Relaxed structures: Sn7Si

One point defect at a time was put into Sn7Si: Si vacancy; Sn vacancy (site 6 of 7). The perfect cell has 32 atoms. Its lattice was held, and the atoms relaxed.

Sn7Si (P3m1), relaxed in PW91 (VASP):
{"group": "P3m1", "cell": {"a": 4.598, "c": 15.082}, "sites": [["Si", "1a", 0, 0, 0.5938], ["Sn", "1a", 0, 0, 0.0928], ["Sn", "1a", 0, 0, 0.419], ["Sn", "1a", 0, 0, 0.9029], ["Sn", "1b", "1/3", "2/3", 0.1607], ["Sn", "1b", "1/3", "2/3", 0.3516], ["Sn", "1c", "2/3", "1/3", 0.6434], ["Sn", "1c", "2/3", "1/3", 0.8358]]}

Sn7Si (P3m1), relaxed in rSCAN (VASP):
{"group": "P3m1", "cell": {"a": 4.544, "c": 14.909}, "sites": [["Si", "1a", 0, 0, 0.4064], ["Sn", "1a", 0, 0, 0.0968], ["Sn", "1a", 0, 0, 0.5814], ["Sn", "1a", 0, 0, 0.907], ["Sn", "1b", "1/3", "2/3", 0.6488], ["Sn", "1b", "1/3", "2/3", 0.8396], ["Sn", "1c", "2/3", "1/3", 0.164], ["Sn", "1c", "2/3", "1/3", 0.3561]]}

Sn7Si (P3m1), relaxed in PBE+D3 (CP2K):
{"group": "P3m1", "cell": {"a": 4.593, "c": 15.052}, "sites": [["Si", "1a", 0, 0, 0.5933], ["Sn", "1a", 0, 0, 0.093], ["Sn", "1a", 0, 0, 0.4183], ["Sn", "1a", 0, 0, 0.9032], ["Sn", "1b", "1/3", "2/3", 0.1604], ["Sn", "1b", "1/3", "2/3", 0.3513], ["Sn", "1c", "2/3", "1/3", 0.6441], ["Sn", "1c", "2/3", "1/3", 0.8364]]}

A neutral Si vacancy in Sn7Si (P3m1), 32-atom cell, relaxed in r2SCAN (our DFT code):
{"group": "P3m1", "cell": {"a": 9.08, "c": 14.896}, "sites": [["Si", "3d", 0.3319, 0.1659, 0.5864], ["Sn", "1a", 0, 0, 0.1613], ["Sn", "1a", 0, 0, 0.353], ["Sn", "1b", "1/3", "2/3", 0.0871], ["Sn", "1b", "1/3", "2/3", 0.5232], ["Sn", "1b", "1/3", "2/3", 0.8971], ["Sn", "1c", "2/3", "1/3", 0.6387], ["Sn", "1c", "2/3", "1/3", 0.8319], ["Sn", "3d", 0.0054, 0.5027, 0.1647], ["Sn", "3d", 0.0375, 0.5187, 0.3604], ["Sn", "3d", 0.1656, 0.3312, 0.6295], ["Sn", "3d", 0.1674, 0.3348, 0.8256], ["Sn", "3d", 0.3318, 0.1659, 0.8998], ["Sn", "3d", 0.334, 0.167, 0.0931], ["Sn", "3d", 0.3407, 0.1704, 0.4119]]}

A neutral Si vacancy in Sn7Si (P3m1), 32-atom cell, relaxed in PBE (our DFT code):
{"group": "P3m1", "cell": {"a": 9.192, "c": 15.077}, "sites": [["Si", "3d", 0.5006, 0.0012, 0.5852], ["Sn", "1a", 0, 0, 0.0865], ["Sn", "1a", 0, 0, 0.5293], ["Sn", "1a", 0, 0, 0.8961], ["Sn", "1b", "1/3", "2/3", 0.638], ["Sn", "1b", "1/3", "2/3", 0.8316], ["Sn", "1c", "2/3", "1/3", 0.1628], ["Sn", "1c", "2/3", "1/3", 0.355], ["Sn", "3d", 0.0102, 0.5051, 0.4108], ["Sn", "3d", 0.1444, 0.2889, 0.3605], ["Sn", "3d", 0.164, 0.3279, 0.1645], ["Sn", "3d", 0.3328, 0.1664, 0.8256], ["Sn", "3d", 0.3384, 0.1692, 0.6292], ["Sn", "3d", 0.5, 0, 0.0934], ["Sn", "3d", 0.5007, 0.0013, 0.9]]}

A neutral Si vacancy in Sn7Si (P3m1), 32-atom cell, relaxed in PW91 (VASP):
{"group": "P3m1", "cell": {"a": 9.196, "c": 15.082}, "sites": [["Si", "3d", 0.5006, 0.0012, 0.5855], ["Sn", "1a", 0, 0, 0.0867], ["Sn", "1a", 0, 0, 0.5274], ["Sn", "1a", 0, 0, 0.8963], ["Sn", "1b", "1/3", "2/3", 0.6382], ["Sn", "1b", "1/3", "2/3", 0.8317], ["Sn", "1c", "2/3", "1/3", 0.1626], ["Sn", "1c", "2/3", "1/3", 0.3548], ["Sn", "3d", 0.0001, 0.5001, 0.0934], ["Sn", "3d", 0.0099, 0.505, 0.4108], ["Sn", "3d", 0.1448, 0.2895, 0.3605], ["Sn", "3d", 0.164, 0.3279, 0.1646], ["Sn", "3d", 0.3326, 0.1663, 0.8256], ["Sn", "3d", 0.3373, 0.1686, 0.6292], ["Sn", "3d", 0.5007, 0.0013, 0.9]]}

A neutral Si vacancy in Sn7Si (P3m1), 32-atom cell, relaxed in PBE+D3 (CP2K):
{"group": "P3m1", "cell": {"a": 9.187, "c": 15.052}, "sites": [["Si", "3d", 0.5009, 0.0017, 0.5847], ["Sn", "1a", 0, 0, 0.0857], ["Sn", "1a", 0, 0, 0.5414], ["Sn", "1a", 0, 0, 0.8957], ["Sn", "1b", "1/3", "2/3", 0.6389], ["Sn", "1b", "1/3", "2/3", 0.8321], ["Sn", "1c", "2/3", "1/3", 0.1616], ["Sn", "1c", "2/3", "1/3", 0.3537], ["Sn", "3d", 0.009, 0.5045, 0.4095], ["Sn", "3d", 0.1453, 0.2905, 0.358], ["Sn", "3d", 0.1643, 0.3286, 0.1625], ["Sn", "3d", 0.333, 0.1665, 0.8269], ["Sn", "3d", 0.3408, 0.1704, 0.6316], ["Sn", "3d", 0.5002, 0.0004, 0.0926], ["Sn", "3d", 0.5005, 0.001, 0.9001]]}

A neutral Sn vacancy (site 6 of 7) in Sn7Si (P3m1), 32-atom cell, relaxed in r2SCAN (our DFT code):
{"group": "P3m1", "cell": {"a": 9.08, "c": 14.896}, "sites": [["Si", "1c", "2/3", "1/3", 0.5962], ["Si", "3d", 0.1696, 0.3392, 0.5981], ["Sn", "1a", 0, 0, 0.6305], ["Sn", "1b", "1/3", "2/3", 0.1522], ["Sn", "1b", "1/3", "2/3", 0.3476], ["Sn", "1c", "2/3", "1/3", 0.0914], ["Sn", "1c", "2/3", "1/3", 0.4211], ["Sn", "1c", "2/3", "1/3", 0.8997], ["Sn", "3d", 0.013, 0.5065, 0.8475], ["Sn", "3d", 0.1367, 0.2733, 0.8924], ["Sn", "3d", 0.1643, 0.3286, 0.0844], ["Sn", "3d", 0.1663, 0.3326, 0.421], ["Sn", "3d", 0.3315, 0.1657, 0.1602], ["Sn", "3d", 0.3335, 0.1667, 0.3513], ["Sn", "3d", 0.502, 0.004, 0.6537]]}

A neutral Sn vacancy (site 6 of 7) in Sn7Si (P3m1), 32-atom cell, relaxed in PBE (our DFT code):
{"group": "P3m1", "cell": {"a": 9.192, "c": 15.077}, "sites": [["Si", "1c", "2/3", "1/3", 0.5967], ["Si", "3d", 0.1698, 0.3395, 0.5985], ["Sn", "1a", 0, 0, 0.6284], ["Sn", "1b", "1/3", "2/3", 0.1529], ["Sn", "1b", "1/3", "2/3", 0.3482], ["Sn", "1c", "2/3", "1/3", 0.0907], ["Sn", "1c", "2/3", "1/3", 0.422], ["Sn", "1c", "2/3", "1/3", 0.8989], ["Sn", "3d", 0.0148, 0.5074, 0.8475], ["Sn", "3d", 0.1346, 0.2693, 0.892], ["Sn", "3d", 0.1645, 0.329, 0.0837], ["Sn", "3d", 0.1661, 0.3323, 0.422], ["Sn", "3d", 0.3311, 0.1655, 0.1603], ["Sn", "3d", 0.3334, 0.1667, 0.3515], ["Sn", "3d", 0.502, 0.0041, 0.6533]]}

A neutral Sn vacancy (site 6 of 7) in Sn7Si (P3m1), 32-atom cell, relaxed in PW91 (VASP):
{"group": "P3m1", "cell": {"a": 9.196, "c": 15.082}, "sites": [["Si", "1a", 0, 0, 0.5967], ["Si", "3d", 0.5031, 0.0061, 0.5987], ["Sn", "1a", 0, 0, 0.0909], ["Sn", "1a", 0, 0, 0.4217], ["Sn", "1a", 0, 0, 0.8991], ["Sn", "1b", "1/3", "2/3", 0.6296], ["Sn", "1c", "2/3", "1/3", 0.1525], ["Sn", "1c", "2/3", "1/3", 0.3479], ["Sn", "3d", 0.001, 0.5005, 0.4218], ["Sn", "3d", 0.0045, 0.5023, 0.0835], ["Sn", "3d", 0.0643, 0.5321, 0.8916], ["Sn", "3d", 0.1667, 0.3334, 0.3514], ["Sn", "3d", 0.1678, 0.3356, 0.1601], ["Sn", "3d", 0.3293, 0.1646, 0.6536], ["Sn", "3d", 0.3481, 0.174, 0.8477]]}

A neutral Sn vacancy (site 6 of 7) in Sn7Si (P3m1), 32-atom cell, relaxed in rSCAN (VASP):
{"group": "P3m1", "cell": {"a": 9.088, "c": 14.909}, "sites": [["Si", "1c", "2/3", "1/3", 0.5961], ["Si", "3d", 0.1695, 0.339, 0.598], ["Sn", "1a", 0, 0, 0.6312], ["Sn", "1b", "1/3", "2/3", 0.1523], ["Sn", "1b", "1/3", "2/3", 0.3476], ["Sn", "1c", "2/3", "1/3", 0.0916], ["Sn", "1c", "2/3", "1/3", 0.4209], ["Sn", "1c", "2/3", "1/3", 0.9], ["Sn", "3d", 0.0124, 0.5062, 0.8471], ["Sn", "3d", 0.1372, 0.2745, 0.8926], ["Sn", "3d", 0.1643, 0.3287, 0.0845], ["Sn", "3d", 0.1663, 0.3326, 0.4209], ["Sn", "3d", 0.3314, 0.1657, 0.1602], ["Sn", "3d", 0.3334, 0.1667, 0.3513], ["Sn", "3d", 0.502, 0.0039, 0.6534]]}

A neutral Sn vacancy (site 6 of 7) in Sn7Si (P3m1), 32-atom cell, relaxed in PBE+D3 (CP2K):
{"group": "P3m1", "cell": {"a": 9.187, "c": 15.052}, "sites": [["Si", "1c", "2/3", "1/3", 0.5956], ["Si", "3d", 0.1697, 0.3393, 0.5981], ["Sn", "1a", 0, 0, 0.6325], ["Sn", "1b", "1/3", "2/3", 0.1515], ["Sn", "1b", "1/3", "2/3", 0.347], ["Sn", "1c", "2/3", "1/3", 0.0919], ["Sn", "1c", "2/3", "1/3", 0.4206], ["Sn", "1c", "2/3", "1/3", 0.9004], ["Sn", "3d", 0.0129, 0.5065, 0.8476], ["Sn", "3d", 0.1352, 0.2705, 0.892], ["Sn", "3d", 0.1641, 0.3282, 0.0841], ["Sn", "3d", 0.1664, 0.3328, 0.4208], ["Sn", "3d", 0.3311, 0.1655, 0.1604], ["Sn", "3d", 0.333, 0.1665, 0.3514], ["Sn", "3d", 0.5022, 0.0043, 0.6537]]}
